Crystal record: Tl4SbBi3 (P-43m)

This crystal was built from Ga4AsBi3 (P-43m) by replacing Ga by In, then replacing As by Sb, then replacing In by Tl.

Our DFT code relaxed the cell in r2SCAN, with our DFT code's soft PAW datasets, plane waves to 500 eV, Gaussian smearing of 0.1 eV. A copy was also relaxed with the hybrid HSE06 (our DFT code), PBEsol (our DFT code) and the machine-learned potential PET-OMAD-S.

Computing times, on virtual CPUs of a shared Intel Xeon server
Method | k-points | One run
r2SCAN (our DFT code) | 5×5×5 | 71 s on 1 CPU
r2SCAN (VASP) | 5×5×5 | not given
PBEsol (our DFT code) | 5×5×5 | 44 s on 1 CPU
rSCAN (VASP) | 5×5×5 | not given
TASK (VASP) | 5×5×5 | not given
HSE06 (our DFT code) | 5×5×5 | 2.1 min on 6 CPUs
HSE12s (our DFT code) | 5×5×5 | 2.4 min on 6 CPUs
PET-OMAD-S | n/a | under 1 s on 1 CPU
One run is the wall time to compute the 8-atom cell from scratch, at fixed geometry with those k-points, plus any analysis of its bands, orbitals and charges, which differs between methods.

HSE06 tends to make a metal's bands too wide and its moments too large, so a GGA is often nearer to measurement. The density of states is a broadened average over interpolated bands, and can be 20% or more from the value at the Fermi level itself.

The crystal is cubic (P-43m). Its primitive cell in POSCAR format:
Tl4SbBi3
1.0
6.8528 0 0
0 6.8528 0
0 0 6.8528
Tl Sb Bi
4 1 3
Direct
0.2465 0.2465 0.2465
0.2465 0.7535 0.7535
0.7535 0.7535 0.2465
0.7535 0.2465 0.7535
0 0 0
0 0.5 0.5
0.5 0 0.5
0.5 0.5 0

Property | r2SCAN | HSE06 | PBEsol | PET-OMAD-S
Formation energy (eV/atom) | 0.147 | 0.142 | 0.218 | 0.223
Volume per atom (Å³) | 40.23 | 39.88 | 39.36 | 39.07
Bulk modulus (GPa) | n/a | 32 | n/a | 32
Density of states at E_F (states/eV per atom) | 0.16 | 0.12 | 0.19 | n/a
Shear modulus (GPa) | n/a | 14 | n/a | 10
Debye temperature from elasticity (K) | n/a | 126 | n/a | 109
Highest phonon at Γ (cm⁻¹) | 129 | 132 | 130 | 133

It has no band gap in r2SCAN. It has none in HSE06 or HSE12s either.

At 0 K, r2SCAN finds a vibration that is very soft or unstable, though HSE06 finds no imaginary vibration at the zone centre. In r2SCAN it is unstable against its elements.